Relaxed structures: Pb2SeTe

In Pb2SeTe, one Te atom in 6 (site 3 of 3) was replaced by As, Sb or Bi. All runs used one cell of 24 atoms, in which the atoms and the lattice relaxed.

Pb2SeTe (Pm), relaxed in SOGGA (VASP) (doubtful: the k-mesh, or the interpolation on it, may be too coarse):
{"group": "Pm", "cell": {"a": 6.331, "b": 6.238, "c": 9.827, "beta": 108.34}, "sites": [["Pb", "1a", 0.0257, 0, 0.9918], ["Pb", "1a", 0.3735, 0, 0.6817], ["Pb", "1a", 0.6719, 0, 0.3402], ["Pb", "1b", 0.1563, 0.5, 0.3161], ["Pb", "1b", 0.5245, 0.5, 0.9988], ["Pb", "1b", 0.8365, 0.5, 0.6756], ["Se", "1a", 0.4904, 0, 0.005], ["Se", "1a", 0.8235, 0, 0.6654], ["Se", "1b", 0.9838, 0.5, 0.996], ["Te", "1a", 0.1527, 0, 0.334], ["Te", "1b", 0.3104, 0.5, 0.6592], ["Te", "1b", 0.6508, 0.5, 0.3363]]}

Pb2SeTe (Pm), relaxed in HSE06 (our DFT code):
{"group": "Pm", "cell": {"a": 6.421, "b": 6.364, "c": 10.022, "beta": 108.31}, "sites": [["Pb", "1a", 0.0269, 0, 0.9931], ["Pb", "1a", 0.3688, 0, 0.6812], ["Pb", "1a", 0.6706, 0, 0.3434], ["Pb", "1b", 0.1586, 0.5, 0.3194], ["Pb", "1b", 0.5257, 0.5, 0], ["Pb", "1b", 0.8372, 0.5, 0.6767], ["Se", "1a", 0.4849, 0, 0.0002], ["Se", "1a", 0.8143, 0, 0.6643], ["Se", "1b", 0.9808, 0.5, 0.9958], ["Te", "1a", 0.1554, 0, 0.3301], ["Te", "1b", 0.3186, 0.5, 0.6604], ["Te", "1b", 0.6582, 0.5, 0.3354]]}

Pb2SeTe (Pm), relaxed in LDA (CP2K) (doubtful: the k-mesh, or the interpolation on it, may be too coarse):
{"group": "Pm", "cell": {"a": 6.308, "b": 6.178, "c": 9.726, "beta": 108.27}, "sites": [["Pb", "1a", 0.0297, 0, 0.9916], ["Pb", "1a", 0.3764, 0, 0.6811], ["Pb", "1a", 0.6768, 0, 0.3398], ["Pb", "1b", 0.1641, 0.5, 0.3175], ["Pb", "1b", 0.5305, 0.5, 0.9997], ["Pb", "1b", 0.8423, 0.5, 0.6767], ["Se", "1a", 0.4842, 0, 0.0036], ["Se", "1a", 0.8164, 0, 0.6647], ["Se", "1b", 0.9784, 0.5, 0.9965], ["Te", "1a", 0.147, 0, 0.3323], ["Te", "1b", 0.3069, 0.5, 0.6604], ["Te", "1b", 0.6475, 0.5, 0.3362]]}

As substituting for Te (site 3 of 3) in Pb2SeTe (Pm), 1 in 6, relaxed in r2SCAN (our DFT code) (doubtful: the cells may differ in a second way, such as a distortion that only some of them made, so their differences needn't come from the stated change):
24
Lattice="-6.2941 6.3555 -0.0111 6.2941 6.3555 -0.0111 0 -3.1614 -9.4831" pbc="T T T"
Se -0.002 -0.049 -9.458
Se 0.002 6.306 -9.469
Pb -0.02 -2.999 -9.38
Pb -3.147 0.139 -9.353
Pb 3.147 0.194 -9.432
Se -3.147 3.116 -9.436
Se 3.147 3.144 -9.438
Pb 0.02 3.357 -9.391
Pb -0.126 0.115 -6.471
Pb 3.147 3.351 -6.486
Pb 0.126 6.47 -6.482
Pb -3.147 3.089 -6.443
As 3.147 6.322 -6.36
Se -0.005 3.095 -6.278
Te -3.147 6.295 -6.267
Se 0.005 9.451 -6.289
Pb 3.147 6.336 -3.452
Pb -0.004 3.155 -3.273
Pb 0.004 9.511 -3.284
Te -0.009 -0.055 -3.08
Te -3.147 3.121 -3.125
Te 3.147 3.134 -3.13
Pb -3.147 6.339 -3.103
Te 0.009 6.3 -3.091

As substituting for Te (site 3 of 3) in Pb2SeTe (Pm), 1 in 6, relaxed in PBEsol (our DFT code) (doubtful: the cells may differ in a second way, such as a distortion that only some of them made, so their differences needn't come from the stated change):
24
Lattice="-6.2154 6.237 0.0137 6.2154 6.237 0.0137 0 -3.1392 -9.3351" pbc="T T T"
Pb 3.108 0.024 -9.285
Se -3.108 3.105 -9.291
Pb 0.019 3.126 -9.2
Pb 6.196 3.126 -9.2
Pb 3.108 6.226 -9.171
Pb 3.108 3.216 -6.364
Pb -0.123 -0.015 -6.338
Pb -3.108 2.97 -6.306
Pb 0.123 6.222 -6.325
Se 0 3.089 -6.177
Te -3.108 6.207 -6.157
As 3.108 6.211 -6.219
Se 0 9.326 -6.164
Pb 3.108 6.224 -3.277
Te -0.004 -0.012 -3.062
Te -3.108 3.105 -3.076
Pb -0.004 3.107 -3.13
Te 3.108 3.107 -3.115
Pb 0.004 9.344 -3.117
Pb -3.108 6.226 -2.99
Te 0.004 6.225 -3.048
Se 0 3.12 -0.012
Se 3.108 6.244 -0.005
Se 0 9.357 0.002

As substituting for Te (site 3 of 3) in Pb2SeTe (Pm), 1 in 6, relaxed in SOGGA (VASP) (doubtful: the cells may differ in a second way, such as a distortion that only some of them made, so their differences needn't come from the stated change):
24
Lattice="-6.1836 6.2014 0.0187 6.1836 6.2014 0.0187 0 -3.1288 -9.2869" pbc="T T T"
Pb 3.092 0.022 -9.238
Se -3.092 3.081 -9.24
Pb 0.018 3.106 -9.145
Pb 6.165 3.106 -9.145
Pb 3.092 6.193 -9.112
Pb -0.123 -0.025 -6.3
Pb -3.092 2.944 -6.267
Pb 3.092 3.19 -6.331
Pb 0.123 6.176 -6.282
As 3.092 6.17 -6.176
Se 0 3.068 -6.14
Te -3.092 6.167 -6.12
Se 0 9.269 -6.121
Pb 3.092 6.185 -3.24
Te -3.092 3.083 -3.054
Pb -0.005 3.087 -3.101
Te 3.092 3.082 -3.105
Pb 0.005 9.288 -3.082
Te -0.003 -0.019 -3.049
Pb -3.092 6.186 -2.968
Te 0.003 6.183 -3.03
Se 0.001 3.103 -0.018
Se 3.092 6.208 -0.018
Se -0.001 9.304 0.001

As substituting for Te (site 3 of 3) in Pb2SeTe (Pm), 1 in 6, relaxed in r2SCAN+rVV10 (our DFT code) (doubtful: the cells may differ in a second way, such as a distortion that only some of them made, so their differences needn't come from the stated change):
24
Lattice="-6.257 6.2927 0.0088 6.257 6.2927 0.0088 0 -3.1597 -9.4009" pbc="T T T"
Se -3.129 3.093 -9.357
Se 3.129 3.107 -9.388
Pb -0.02 -3.049 -9.282
Pb -3.129 0.064 -9.252
Pb 3.129 0.11 -9.347
Pb 0.02 3.243 -9.273
Pb -0.126 0.055 -6.39
Pb -3.129 3.022 -6.358
Pb 3.129 3.277 -6.412
Pb 0.126 6.348 -6.381
As 3.129 6.256 -6.272
Se -0.003 3.083 -6.219
Te -3.129 6.241 -6.202
Se 0.003 9.376 -6.21
Pb 3.129 6.264 -3.344
Pb -0.004 3.121 -3.171
Pb 0.004 9.414 -3.162
Te -0.006 -0.046 -3.079
Te -3.129 3.099 -3.101
Te 3.129 3.105 -3.127
Te 0.006 6.247 -3.07
Pb -3.129 6.266 -3.028
Se -0.001 3.108 -0.002
Se 0.001 9.4 0.006

As substituting for Te (site 3 of 3) in Pb2SeTe (Pm), 1 in 6, relaxed in HSE06 (our DFT code):
24
Lattice="-6.2761 6.3274 -0.0266 6.2761 6.3274 -0.0266 0 -3.1243 -9.4988" pbc="T T T"
Se 0 -0.023 -9.459
Pb 3.138 0.188 -9.46
Se -3.138 3.126 -9.454
Se 0 6.305 -9.486
Pb -0.014 -2.995 -9.412
Pb -3.138 0.132 -9.395
Se 3.138 3.148 -9.449
Pb 0.014 3.332 -9.439
Pb -0.118 0.122 -6.494
Pb -3.138 3.069 -6.466
Pb 3.138 3.328 -6.506
Pb 0.118 6.449 -6.52
As 3.138 6.318 -6.373
Se -0.003 3.116 -6.291
Te -3.138 6.303 -6.269
Se 0.003 9.443 -6.318
Pb 3.138 6.327 -3.487
Pb -0.001 3.158 -3.311
Pb 0.001 9.485 -3.338
Te -0.009 -0.023 -3.094
Te -3.138 3.135 -3.149
Te 3.138 3.147 -3.145
Pb -3.138 6.322 -3.131
Te 0.009 6.304 -3.12

As substituting for Te (site 3 of 3) in Pb2SeTe (Pm), 1 in 6, relaxed in LDA (CP2K) (doubtful: the cells may differ in a second way, such as a distortion that only some of them made, so their differences needn't come from the stated change):
24
Lattice="-6.1212 6.16 0.0073 6.1212 6.16 0.0073 0 -3.091 -9.2012" pbc="T T T"
Pb 3.061 0.114 -9.155
Se -3.061 3.032 -9.153
Se 3.061 3.043 -9.192
Pb -0.016 -2.974 -9.09
Pb -3.061 0.076 -9.051
Pb 0.016 3.186 -9.082
Pb -0.124 0.062 -6.257
Pb 3.061 3.218 -6.284
Pb -3.061 2.968 -6.221
Pb 0.124 6.222 -6.249
Se -0.003 3.015 -6.085
Te -3.061 6.098 -6.074
As 3.061 6.116 -6.142
Se 0.003 9.175 -6.078
Pb 3.061 6.133 -3.275
Te 3.061 3.032 -3.053
Pb -0.005 3.056 -3.124
Pb 0.005 9.216 -3.116
Te -0.005 -0.055 -2.997
Te -3.061 3.025 -3.016
Pb -3.061 6.135 -2.98
Te 0.005 6.105 -2.99
Se 0 3.045 0
Se 0 9.205 0.007

Sb substituting for Te (site 3 of 3) in Pb2SeTe (Pm), 1 in 6, relaxed in r2SCAN (our DFT code) (doubtful: the cells may differ in a second way, such as a distortion that only some of them made, so their differences needn't come from the stated change):
24
Lattice="-6.3277 6.4072 0.0429 6.3277 6.4072 0.0429 0 -3.2681 -9.5622" pbc="T T T"
Se 0 0.019 -9.506
Se -3.164 3.239 -9.468
Pb -3.164 6.193 -9.497
Pb 3.164 6.164 -9.454
Se 0 6.426 -9.463
Pb 0.01 2.957 -9.447
Se 3.164 3.219 -9.439
Pb -0.01 9.364 -9.404
Pb -0.042 -0.177 -6.535
Pb -3.164 3.098 -6.45
Pb 3.164 3.21 -6.486
Pb 0.042 6.23 -6.492
Se -0.001 3.271 -6.301
Sb 3.164 6.41 -6.272
Se 0.001 9.678 -6.258
Te -3.164 6.424 -6.245
Pb -0.001 3.194 -3.307
Pb 0.001 9.601 -3.265
Te -3.164 3.254 -3.165
Pb 3.164 6.38 -3.156
Te -0.002 0.052 -3.094
Te 3.164 3.246 -3.133
Te 0.002 6.459 -3.051
Pb -3.164 6.386 -2.992

Sb substituting for Te (site 3 of 3) in Pb2SeTe (Pm), 1 in 6, relaxed in PBEsol (our DFT code) (doubtful: the cells may differ in a second way, such as a distortion that only some of them made, so their differences needn't come from the stated change):
24
Lattice="-6.2467 6.2736 0.0189 6.2467 6.2736 0.0189 0 -3.1653 -9.386" pbc="T T T"
Pb -3.123 6.213 -9.353
Pb 0.009 3.048 -9.266
Se -3.123 3.143 -9.343
Se 3.123 3.128 -9.342
Pb 3.123 6.197 -9.296
Pb -0.009 9.322 -9.247
Pb -0.044 -0.081 -6.395
Pb 3.123 3.146 -6.377
Pb 0.044 6.193 -6.376
Pb -3.123 3.052 -6.337
Se -0.001 3.137 -6.222
Te -3.123 6.255 -6.186
Sb 3.123 6.253 -6.185
Se 0.001 9.411 -6.203
Pb -0.001 3.137 -3.175
Pb 0.001 9.41 -3.157
Te 0.001 0.018 -3.084
Te -3.123 3.171 -3.148
Te 3.123 3.162 -3.138
Te -0.001 6.292 -3.065
Pb 3.123 6.291 -3.058
Pb -3.123 6.293 -2.94
Se 0.002 3.168 -0.019
Se -0.002 9.442 0

Sb substituting for Te (site 3 of 3) in Pb2SeTe (Pm), 1 in 6, relaxed in SOGGA (VASP) (doubtful: the cells may differ in a second way, such as a distortion that only some of them made, so their differences needn't come from the stated change):
24
Lattice="-6.2134 6.2416 0.0165 6.2134 6.2416 0.0165 0 -3.1458 -9.3315" pbc="T T T"
Se -3.107 3.129 -9.29
Se 3.107 3.113 -9.294
Pb -3.107 6.171 -9.3
Pb 0.007 3.007 -9.213
Pb 3.107 6.155 -9.241
Pb -0.007 9.248 -9.197
Pb -0.044 -0.085 -6.359
Pb -3.107 3.04 -6.302
Pb 3.107 3.133 -6.338
Pb 0.044 6.157 -6.342
Se 0 3.124 -6.187
Te -3.107 6.227 -6.151
Se 0 9.366 -6.171
Sb 3.107 6.224 -6.145
Pb -0.002 3.134 -3.155
Te 0.001 0.034 -3.074
Te -3.107 3.166 -3.127
Te 3.107 3.158 -3.124
Te -0.001 6.276 -3.057
Pb 0.002 9.376 -3.138
Pb 3.107 6.269 -3.031
Pb -3.107 6.269 -2.929
Se 0.002 3.155 -0.032
Se -0.002 9.396 -0.016

Sb substituting for Te (site 3 of 3) in Pb2SeTe (Pm), 1 in 6, relaxed in r2SCAN+rVV10 (our DFT code) (doubtful: the cells may differ in a second way, such as a distortion that only some of them made, so their differences needn't come from the stated change):
24
Lattice="-6.2905 6.3442 0.0225 6.2905 6.3442 0.0225 0 -3.2062 -9.4574" pbc="T T T"
Se -3.145 3.211 -9.404
Se 3.145 3.193 -9.389
Pb -3.145 6.203 -9.419
Pb 3.145 6.173 -9.369
Pb 0.008 2.99 -9.344
Pb -0.008 9.334 -9.321
Pb -0.045 -0.14 -6.449
Pb -3.145 3.087 -6.385
Pb 3.145 3.192 -6.419
Pb 0.045 6.204 -6.426
Se 0 3.222 -6.257
Te -3.145 6.359 -6.223
Sb 3.145 6.351 -6.233
Se 0 9.566 -6.235
Te -3.145 3.227 -3.165
Pb -0.002 3.177 -3.218
Pb 0.002 9.521 -3.196
Te 0 0.051 -3.097
Te 3.145 3.218 -3.144
Te 0 6.395 -3.075
Pb 3.145 6.351 -3.106
Pb -3.145 6.355 -2.968
Se 0.002 3.239 0.001
Se -0.002 9.583 0.023

Sb substituting for Te (site 3 of 3) in Pb2SeTe (Pm), 1 in 6, relaxed in HSE06 (our DFT code):
24
Lattice="-6.3025 6.4056 0.0303 6.3025 6.4056 0.0303 0 -3.2486 -9.5522" pbc="T T T"
Se 0.002 0.035 -9.502
Pb 0.004 2.978 -9.464
Se -3.151 3.268 -9.474
Pb 3.151 6.184 -9.453
Se -0.002 6.44 -9.471
Se 3.151 3.248 -9.445
Pb -0.004 9.384 -9.434
Pb -0.03 -0.195 -6.531
Pb 3.151 3.25 -6.479
Pb 0.03 6.21 -6.501
Pb -3.151 3.132 -6.436
Se -0.003 3.29 -6.303
Sb 3.151 6.44 -6.256
Se 0.003 9.696 -6.273
Te -3.151 6.447 -6.249
Pb -0.001 3.2 -3.301
Pb 0.001 9.606 -3.271
Te -3.151 3.241 -3.191
Te 3.151 3.23 -3.167
Te 0.001 0.032 -3.118
Te -0.001 6.437 -3.087
Pb 3.151 6.402 -3.131
Pb -3.151 6.398 -2.999
Pb -3.151 9.464 0.04

Sb substituting for Te (site 3 of 3) in Pb2SeTe (Pm), 1 in 6, relaxed in LDA (CP2K) (doubtful: the cells may differ in a second way, such as a distortion that only some of them made, so their differences needn't come from the stated change):
24
Lattice="-6.1523 6.2073 0.0317 6.1523 6.2073 0.0317 0 -3.1515 -9.2553" pbc="T T T"
Se -3.076 3.134 -9.188
Se 3.076 3.115 -9.18
Pb -3.076 6.052 -9.199
Pb 0.008 2.916 -9.137
Pb 3.076 6.031 -9.147
Pb -0.008 9.123 -9.105
Pb -0.047 -0.151 -6.315
Pb 3.076 3.102 -6.283
Pb 0.047 6.056 -6.283
Pb -3.076 2.999 -6.247
Se 0 3.141 -6.111
Te -3.076 6.224 -6.069
Sb 3.076 6.212 -6.083
Se 0 9.348 -6.079
Pb -0.002 3.096 -3.158
Te -3.076 3.158 -3.068
Te 3.076 3.152 -3.057
Pb 0.002 9.303 -3.127
Te -0.001 0.055 -3.015
Pb 3.076 6.198 -3.043
Te 0.001 6.262 -2.983
Pb -3.076 6.203 -2.913
Se 0 3.167 0.005
Se 0 9.374 0.036

Bi substituting for Te (site 3 of 3) in Pb2SeTe (Pm), 1 in 6, relaxed in r2SCAN (our DFT code) (doubtful: the cells may differ in a second way, such as a distortion that only some of them made, so their differences needn't come from the stated change):
24
Lattice="-6.3387 6.4168 0.054 6.3387 6.4168 0.054 0 -3.2896 -9.6218" pbc="T T T"
Se 0.003 0.004 -9.547
Pb -0.003 2.941 -9.515
Se -3.169 3.236 -9.501
Se 3.169 3.207 -9.468
Pb 3.169 6.142 -9.523
Se -0.003 6.421 -9.494
Pb 0.003 9.358 -9.461
Pb -0.009 -0.179 -6.604
Pb 0.009 6.237 -6.55
Pb -3.169 3.126 -6.483
Pb 3.169 3.175 -6.531
Se -0.005 3.27 -6.344
Te -3.169 6.416 -6.255
Se 0.005 9.686 -6.29
Bi 3.169 6.404 -6.247
Pb -0.001 3.193 -3.378
Pb 0.001 9.61 -3.324
Te -3.169 3.262 -3.168
Te 0 0.048 -3.096
Te 3.169 3.247 -3.135
Pb 3.169 6.377 -3.057
Pb -3.169 6.385 -2.965
Te 0 6.465 -3.042
Pb -3.169 9.465 0.055

Bi substituting for Te (site 3 of 3) in Pb2SeTe (Pm), 1 in 6, relaxed in PBEsol (our DFT code) (doubtful: the cells may differ in a second way, such as a distortion that only some of them made, so their differences needn't come from the stated change):
24
Lattice="-6.2542 6.2854 0.0219 6.2542 6.2854 0.0219 0 -3.1757 -9.4299" pbc="T T T"
Se -3.127 3.147 -9.372
Se 3.127 3.124 -9.357
Pb 3.127 6.214 -9.357
Pb 0.002 3.064 -9.326
Pb -0.002 9.349 -9.304
Pb -0.011 -0.086 -6.457
Pb -3.127 3.078 -6.362
Pb 3.127 3.114 -6.407
Pb 0.011 6.199 -6.435
Se -0.002 3.137 -6.254
Te -3.127 6.255 -6.203
Bi 3.127 6.251 -6.167
Se 0.002 9.422 -6.232
Pb 0 3.137 -3.24
Te -3.127 3.189 -3.16
Pb 0 9.423 -3.218
Te 0.002 0.011 -3.087
Te 3.127 3.176 -3.145
Te -0.002 6.296 -3.065
Pb 3.127 6.316 -2.971
Pb -3.127 6.315 -2.917
Se 0.005 3.163 -0.012
Pb -3.127 9.394 0.017
Se -0.005 9.448 0.01

Bi substituting for Te (site 3 of 3) in Pb2SeTe (Pm), 1 in 6, relaxed in SOGGA (VASP) (doubtful: the cells may differ in a second way, such as a distortion that only some of them made, so their differences needn't come from the stated change):
24
Lattice="-6.2095 6.2807 0.0104 6.2095 6.2807 0.0104 0 -3.1566 -9.3649" pbc="T T T"
Pb -0.005 2.994 -9.291
Se -3.105 3.19 -9.3
Se 3.105 3.16 -9.284
Pb 3.105 6.176 -9.287
Pb 0.005 9.275 -9.28
Pb -0.007 -0.159 -6.455
Pb 0.007 6.121 -6.444
Pb -3.105 3.115 -6.313
Pb 3.105 3.146 -6.346
Se -0.001 3.165 -6.228
Se 0.001 9.446 -6.218
Te -3.105 6.319 -6.138
Bi 3.105 6.314 -6.096
Pb -0.002 3.119 -3.236
Pb 0.002 9.4 -3.225
Te 0 0.028 -3.088
Te -3.105 3.243 -3.132
Te 3.105 3.235 -3.118
Te 0 6.309 -3.078
Pb -3.105 6.344 -2.899
Pb 3.105 6.345 -2.932
Se 0.003 3.175 -0.056
Pb -3.105 9.349 0.016
Se -0.003 9.455 -0.045

Bi substituting for Te (site 3 of 3) in Pb2SeTe (Pm), 1 in 6, relaxed in r2SCAN+rVV10 (our DFT code) (doubtful: the cells may differ in a second way, such as a distortion that only some of them made, so their differences needn't come from the stated change):
24
Lattice="-6.3005 6.3584 0.0303 6.3005 6.3584 0.0303 0 -3.2252 -9.4926" pbc="T T T"
Pb -0.002 2.978 -9.389
Se -3.15 3.214 -9.421
Se 3.15 3.185 -9.398
Pb 3.15 6.165 -9.415
Pb 0.002 9.337 -9.359
Pb -0.013 -0.151 -6.495
Pb 0.013 6.207 -6.465
Pb -3.15 3.115 -6.393
Pb 3.15 3.161 -6.436
Se -0.003 3.229 -6.281
Se 0.003 9.587 -6.251
Te -3.15 6.361 -6.232
Bi 3.15 6.353 -6.21
Pb -0.001 3.179 -3.262
Te -3.15 3.242 -3.174
Te 3.15 3.228 -3.15
Pb 0.001 9.538 -3.232
Te 0.001 0.052 -3.103
Te -0.001 6.41 -3.073
Pb 3.15 6.364 -3.01
Pb -3.15 6.368 -2.937
Se 0.004 3.245 0.005
Pb -3.15 9.418 0.027
Se -0.004 9.603 0.035

Bi substituting for Te (site 3 of 3) in Pb2SeTe (Pm), 1 in 6, relaxed in HSE06 (our DFT code):
24
Lattice="-6.3219 6.4187 0.0328 6.3219 6.4187 0.0328 0 -3.2592 -9.5793" pbc="T T T"
Se 0.004 0.028 -9.535
Pb -0.009 2.971 -9.504
Se 3.161 3.247 -9.461
Se -3.161 3.274 -9.493
Pb 3.161 6.185 -9.493
Se -0.004 6.447 -9.502
Pb 0.009 9.39 -9.471
Pb 0 -0.2 -6.575
Pb 3.161 3.23 -6.499
Pb 0 6.219 -6.542
Pb -3.161 3.18 -6.44
Se -0.008 3.301 -6.326
Te -3.161 6.456 -6.265
Se 0.008 9.72 -6.293
Bi 3.161 6.455 -6.235
Pb 0.001 3.207 -3.336
Pb -0.001 9.626 -3.303
Te -3.161 3.248 -3.191
Te 3.161 3.237 -3.169
Te 0.002 0.031 -3.12
Te -0.002 6.45 -3.087
Pb -3.161 6.41 -2.985
Pb 3.161 6.416 -3.033
Pb -3.161 9.47 0.023

Bi substituting for Te (site 3 of 3) in Pb2SeTe (Pm), 1 in 6, relaxed in LDA (CP2K) (doubtful: the cells may differ in a second way, such as a distortion that only some of them made, so their differences needn't come from the stated change):
24
Lattice="-6.1496 6.2516 0.0342 6.1496 6.2516 0.0342 0 -3.178 -9.2936" pbc="T T T"
Pb -0.004 2.894 -9.197
Se 3.075 3.147 -9.187
Se -3.075 3.182 -9.198
Pb 3.075 6.042 -9.2
Pb 0.004 9.146 -9.163
Pb -0.015 -0.21 -6.397
Pb 0.015 6.042 -6.363
Pb -3.075 3.057 -6.264
Pb 3.075 3.103 -6.302
Se -0.001 3.178 -6.142
Te -3.075 6.311 -6.053
Se 0.001 9.429 -6.107
Bi 3.075 6.296 -6.044
Pb -0.001 3.082 -3.224
Pb 0.001 9.333 -3.19
Te -3.075 3.224 -3.071
Te 3.075 3.213 -3.052
Te 0 0.056 -3.018
Pb 3.075 6.242 -2.96
Te 0 6.308 -2.984
Pb -3.075 6.251 -2.887
Se 0.002 3.2 -0.003
Pb -3.075 9.249 0.047
Se -0.002 9.452 0.031
